Relaxed structures: MgCd2ZnSO3

A uniaxial stress strained MgCd2ZnSO3 along [010]. Positive strain is tensile. Indices refer to the conventional cell of the ordered crystal (Pm). The atoms and the rest of the lattice relaxed, so that the only stress is the imposed one.

MgCd2ZnSO3 (Pm), relaxed in r2SCAN+rVV10:
{"group": "Pm", "cell": {"a": 5.619, "b": 3.573, "c": 6.205, "beta": 91.46}, "sites": [["Cd", "1a", 0.5562, 0, 0.168], ["Cd", "1a", 0.9824, 0, 0.7884], ["Mg", "1b", 0.4903, 0.5, 0.666], ["O", "1a", 0.589, 0, 0.8057], ["O", "1b", 0.1392, 0.5, 0.6503], ["O", "1b", 0.6352, 0.5, 0.3756], ["S", "1a", 0.1037, 0, 0.1762], ["Zn", "1b", 0.9828, 0.5, 0.3698]]}

MgCd2ZnSO3 (Pm), relaxed in HSE12s:
{"group": "Pm", "cell": {"a": 5.616, "b": 3.582, "c": 6.23, "beta": 91.19}, "sites": [["Cd", "1a", 0.5555, 0, 0.1676], ["Cd", "1a", 0.9854, 0, 0.7911], ["Mg", "1b", 0.49, 0.5, 0.6637], ["O", "1a", 0.5921, 0, 0.8053], ["O", "1b", 0.1373, 0.5, 0.6511], ["O", "1b", 0.6336, 0.5, 0.3726], ["S", "1a", 0.1035, 0, 0.1763], ["Zn", "1b", 0.9812, 0.5, 0.3722]]}

MgCd2ZnSO3 (Pm), -0.8% uniaxial strain along [010], relaxed in HSE06:
{"group": "Pm", "cell": {"a": 5.655, "b": 3.564, "c": 6.263, "beta": 91.17}, "sites": [["Cd", "1a", 0.554, 0, 0.1671], ["Cd", "1a", 0.9839, 0, 0.7925], ["Mg", "1b", 0.49, 0.5, 0.6638], ["O", "1a", 0.592, 0, 0.8063], ["O", "1b", 0.1382, 0.5, 0.6498], ["O", "1b", 0.6346, 0.5, 0.3736], ["S", "1a", 0.1047, 0, 0.1752], ["Zn", "1b", 0.9814, 0.5, 0.3717]]}

MgCd2ZnSO3 (Pm), -0.8% uniaxial strain along [010], relaxed in PBEsol:
{"group": "Pm", "cell": {"a": 5.641, "b": 3.548, "c": 6.218, "beta": 91.23}, "sites": [["Cd", "1a", 0.5536, 0, 0.1668], ["Cd", "1a", 0.9822, 0, 0.7927], ["Mg", "1b", 0.4903, 0.5, 0.6654], ["O", "1a", 0.5909, 0, 0.8069], ["O", "1b", 0.1379, 0.5, 0.6496], ["O", "1b", 0.6356, 0.5, 0.3734], ["S", "1a", 0.106, 0, 0.1757], ["Zn", "1b", 0.9822, 0.5, 0.3695]]}

MgCd2ZnSO3 (Pm), -0.8% uniaxial strain along [010], relaxed in r2SCAN:
{"group": "Pm", "cell": {"a": 5.649, "b": 3.558, "c": 6.249, "beta": 91.37}, "sites": [["Cd", "1a", 0.555, 0, 0.1672], ["Cd", "1a", 0.9825, 0, 0.7903], ["Mg", "1b", 0.4901, 0.5, 0.665], ["O", "1a", 0.59, 0, 0.8063], ["O", "1b", 0.1394, 0.5, 0.649], ["O", "1b", 0.6358, 0.5, 0.3759], ["S", "1a", 0.1038, 0, 0.1757], ["Zn", "1b", 0.9822, 0.5, 0.3706]]}

MgCd2ZnSO3 (Pm), -0.8% uniaxial strain along [010], relaxed in r2SCAN+rVV10:
{"group": "Pm", "cell": {"a": 5.631, "b": 3.544, "c": 6.228, "beta": 91.41}, "sites": [["Cd", "1a", 0.5556, 0, 0.1674], ["Cd", "1a", 0.9816, 0, 0.7895], ["Mg", "1b", 0.49, 0.5, 0.6657], ["O", "1a", 0.5892, 0, 0.8067], ["O", "1b", 0.1397, 0.5, 0.649], ["O", "1b", 0.6358, 0.5, 0.3767], ["S", "1a", 0.1043, 0, 0.1748], ["Zn", "1b", 0.9826, 0.5, 0.3702]]}

MgCd2ZnSO3 (Pm), -0.8% uniaxial strain along [010], relaxed in HSE12s:
{"group": "Pm", "cell": {"a": 5.627, "b": 3.553, "c": 6.25, "beta": 91.16}, "sites": [["Cd", "1a", 0.5549, 0, 0.1671], ["Cd", "1a", 0.9846, 0, 0.7921], ["Mg", "1b", 0.4898, 0.5, 0.6635], ["O", "1a", 0.5924, 0, 0.8062], ["O", "1b", 0.1378, 0.5, 0.6499], ["O", "1b", 0.6342, 0.5, 0.3735], ["S", "1a", 0.1042, 0, 0.175], ["Zn", "1b", 0.981, 0.5, 0.3727]]}

MgCd2ZnSO3 (Pm), +0.8% uniaxial strain along [010], relaxed in HSE06:
{"group": "Pm", "cell": {"a": 5.631, "b": 3.621, "c": 6.222, "beta": 91.23}, "sites": [["Cd", "1a", 0.5552, 0, 0.168], ["Cd", "1a", 0.9857, 0, 0.7906], ["Mg", "1b", 0.4905, 0.5, 0.6642], ["O", "1a", 0.5916, 0, 0.8044], ["O", "1b", 0.1372, 0.5, 0.6523], ["O", "1b", 0.6334, 0.5, 0.3715], ["S", "1a", 0.1034, 0, 0.1779], ["Zn", "1b", 0.9817, 0.5, 0.3709]]}

MgCd2ZnSO3 (Pm), +0.8% uniaxial strain along [010], relaxed in PBEsol:
{"group": "Pm", "cell": {"a": 5.616, "b": 3.605, "c": 6.175, "beta": 91.32}, "sites": [["Cd", "1a", 0.5549, 0, 0.1677], ["Cd", "1a", 0.9841, 0, 0.7909], ["Mg", "1b", 0.4911, 0.5, 0.6659], ["O", "1a", 0.5903, 0, 0.8047], ["O", "1b", 0.1369, 0.5, 0.6524], ["O", "1b", 0.6343, 0.5, 0.3711], ["S", "1a", 0.1047, 0, 0.1786], ["Zn", "1b", 0.9826, 0.5, 0.3688]]}

MgCd2ZnSO3 (Pm), +0.8% uniaxial strain along [010], relaxed in r2SCAN:
{"group": "Pm", "cell": {"a": 5.625, "b": 3.615, "c": 6.206, "beta": 91.43}, "sites": [["Cd", "1a", 0.5562, 0, 0.168], ["Cd", "1a", 0.9844, 0, 0.7886], ["Mg", "1b", 0.4908, 0.5, 0.6653], ["O", "1a", 0.5895, 0, 0.8041], ["O", "1b", 0.1383, 0.5, 0.6517], ["O", "1b", 0.6345, 0.5, 0.3735], ["S", "1a", 0.1026, 0, 0.1787], ["Zn", "1b", 0.9825, 0.5, 0.37]]}

MgCd2ZnSO3 (Pm), +0.8% uniaxial strain along [010], relaxed in r2SCAN+rVV10:
{"group": "Pm", "cell": {"a": 5.607, "b": 3.601, "c": 6.183, "beta": 91.5}, "sites": [["Cd", "1a", 0.5568, 0, 0.1684], ["Cd", "1a", 0.9835, 0, 0.7875], ["Mg", "1b", 0.4907, 0.5, 0.6662], ["O", "1a", 0.5887, 0, 0.8045], ["O", "1b", 0.1386, 0.5, 0.6518], ["O", "1b", 0.6345, 0.5, 0.3745], ["S", "1a", 0.103, 0, 0.1777], ["Zn", "1b", 0.9829, 0.5, 0.3694]]}

MgCd2ZnSO3 (Pm), +0.8% uniaxial strain along [010], relaxed in HSE12s:
{"group": "Pm", "cell": {"a": 5.604, "b": 3.61, "c": 6.209, "beta": 91.22}, "sites": [["Cd", "1a", 0.5561, 0, 0.168], ["Cd", "1a", 0.9865, 0, 0.7903], ["Mg", "1b", 0.4903, 0.5, 0.6638], ["O", "1a", 0.5919, 0, 0.8043], ["O", "1b", 0.1368, 0.5, 0.6524], ["O", "1b", 0.633, 0.5, 0.3715], ["S", "1a", 0.1029, 0, 0.1778], ["Zn", "1b", 0.9813, 0.5, 0.3719]]}

MgCd2ZnSO3 (Pm), +1.6% uniaxial strain along [010], relaxed in HSE06:
{"group": "Pm", "cell": {"a": 5.619, "b": 3.65, "c": 6.201, "beta": 91.26}, "sites": [["Cd", "1a", 0.5558, 0, 0.1683], ["Cd", "1a", 0.9868, 0, 0.7899], ["Mg", "1b", 0.4908, 0.5, 0.6643], ["O", "1a", 0.5914, 0, 0.8033], ["O", "1b", 0.1367, 0.5, 0.6537], ["O", "1b", 0.6327, 0.5, 0.3703], ["S", "1a", 0.1027, 0, 0.1795], ["Zn", "1b", 0.9818, 0.5, 0.3707]]}

MgCd2ZnSO3 (Pm), +1.6% uniaxial strain along [010], relaxed in PBEsol:
{"group": "Pm", "cell": {"a": 5.603, "b": 3.634, "c": 6.153, "beta": 91.35}, "sites": [["Cd", "1a", 0.5556, 0, 0.1681], ["Cd", "1a", 0.9851, 0, 0.7901], ["Mg", "1b", 0.4914, 0.5, 0.6661], ["O", "1a", 0.5899, 0, 0.8036], ["O", "1b", 0.1363, 0.5, 0.6538], ["O", "1b", 0.6336, 0.5, 0.3698], ["S", "1a", 0.104, 0, 0.1801], ["Zn", "1b", 0.9828, 0.5, 0.3685]]}

MgCd2ZnSO3 (Pm), +1.6% uniaxial strain along [010], relaxed in r2SCAN:
{"group": "Pm", "cell": {"a": 5.613, "b": 3.644, "c": 6.184, "beta": 91.47}, "sites": [["Cd", "1a", 0.5567, 0, 0.1686], ["Cd", "1a", 0.9854, 0, 0.7877], ["Mg", "1b", 0.4911, 0.5, 0.6656], ["O", "1a", 0.5892, 0, 0.803], ["O", "1b", 0.1378, 0.5, 0.6531], ["O", "1b", 0.6338, 0.5, 0.3724], ["S", "1a", 0.1019, 0, 0.1801], ["Zn", "1b", 0.9827, 0.5, 0.3696]]}

MgCd2ZnSO3 (Pm), +1.6% uniaxial strain along [010], relaxed in r2SCAN+rVV10:
{"group": "Pm", "cell": {"a": 5.595, "b": 3.63, "c": 6.16, "beta": 91.54}, "sites": [["Cd", "1a", 0.5573, 0, 0.1687], ["Cd", "1a", 0.9846, 0, 0.7867], ["Mg", "1b", 0.4911, 0.5, 0.6664], ["O", "1a", 0.5884, 0, 0.8032], ["O", "1b", 0.1381, 0.5, 0.6533], ["O", "1b", 0.6338, 0.5, 0.3731], ["S", "1a", 0.1024, 0, 0.1794], ["Zn", "1b", 0.983, 0.5, 0.3692]]}

MgCd2ZnSO3 (Pm), +1.6% uniaxial strain along [010], relaxed in HSE12s:
{"group": "Pm", "cell": {"a": 5.592, "b": 3.639, "c": 6.188, "beta": 91.24}, "sites": [["Cd", "1a", 0.5567, 0, 0.1683], ["Cd", "1a", 0.9875, 0, 0.7895], ["Mg", "1b", 0.4906, 0.5, 0.6639], ["O", "1a", 0.5918, 0, 0.8033], ["O", "1b", 0.1363, 0.5, 0.6537], ["O", "1b", 0.6323, 0.5, 0.3704], ["S", "1a", 0.1022, 0, 0.1793], ["Zn", "1b", 0.9814, 0.5, 0.3716]]}

MgCd2ZnSO3 (Pm), +1.6% uniaxial strain along [010], other dimensions held, relaxed in HSE06:
{"group": "Pm", "cell": {"a": 5.643, "b": 3.65, "c": 6.243, "beta": 91.2}, "sites": [["Cd", "1a", 0.5553, 0, 0.1682], ["Cd", "1a", 0.9869, 0, 0.7909], ["Mg", "1b", 0.4907, 0.5, 0.6636], ["O", "1a", 0.5921, 0, 0.8039], ["O", "1b", 0.1365, 0.5, 0.6526], ["O", "1b", 0.6332, 0.5, 0.3705], ["S", "1a", 0.1026, 0, 0.1791], ["Zn", "1b", 0.9816, 0.5, 0.3712]]}

MgCd2ZnSO3 (Pm), +1.6% uniaxial strain along [010], other dimensions held, relaxed in PBEsol:
{"group": "Pm", "cell": {"a": 5.629, "b": 3.634, "c": 6.196, "beta": 91.28}, "sites": [["Cd", "1a", 0.555, 0, 0.1678], ["Cd", "1a", 0.9853, 0, 0.7911], ["Mg", "1b", 0.4912, 0.5, 0.6654], ["O", "1a", 0.5908, 0, 0.8042], ["O", "1b", 0.1361, 0.5, 0.6527], ["O", "1b", 0.6341, 0.5, 0.37], ["S", "1a", 0.1039, 0, 0.1797], ["Zn", "1b", 0.9824, 0.5, 0.3691]]}

MgCd2ZnSO3 (Pm), +1.6% uniaxial strain along [010], other dimensions held, relaxed in r2SCAN:
{"group": "Pm", "cell": {"a": 5.638, "b": 3.644, "c": 6.228, "beta": 91.4}, "sites": [["Cd", "1a", 0.5564, 0, 0.1682], ["Cd", "1a", 0.9857, 0, 0.7889], ["Mg", "1b", 0.4909, 0.5, 0.6648], ["O", "1a", 0.59, 0, 0.8036], ["O", "1b", 0.1376, 0.5, 0.6521], ["O", "1b", 0.6342, 0.5, 0.3725], ["S", "1a", 0.1018, 0, 0.1798], ["Zn", "1b", 0.9823, 0.5, 0.3703]]}

MgCd2ZnSO3 (Pm), +1.6% uniaxial strain along [010], other dimensions held, relaxed in r2SCAN+rVV10:
{"group": "Pm", "cell": {"a": 5.619, "b": 3.63, "c": 6.206, "beta": 91.46}, "sites": [["Cd", "1a", 0.5569, 0, 0.1683], ["Cd", "1a", 0.9849, 0, 0.788], ["Mg", "1b", 0.491, 0.5, 0.6656], ["O", "1a", 0.5893, 0, 0.8039], ["O", "1b", 0.1379, 0.5, 0.6522], ["O", "1b", 0.6341, 0.5, 0.3732], ["S", "1a", 0.1021, 0, 0.179], ["Zn", "1b", 0.9826, 0.5, 0.3699]]}

MgCd2ZnSO3 (Pm), +1.6% uniaxial strain along [010], other dimensions held, relaxed in HSE12s:
{"group": "Pm", "cell": {"a": 5.615, "b": 3.639, "c": 6.23, "beta": 91.19}, "sites": [["Cd", "1a", 0.5562, 0, 0.1682], ["Cd", "1a", 0.9876, 0, 0.7905], ["Mg", "1b", 0.4905, 0.5, 0.6633], ["O", "1a", 0.5925, 0, 0.8039], ["O", "1b", 0.1361, 0.5, 0.6527], ["O", "1b", 0.6327, 0.5, 0.3705], ["S", "1a", 0.1021, 0, 0.1788], ["Zn", "1b", 0.9811, 0.5, 0.3722]]}
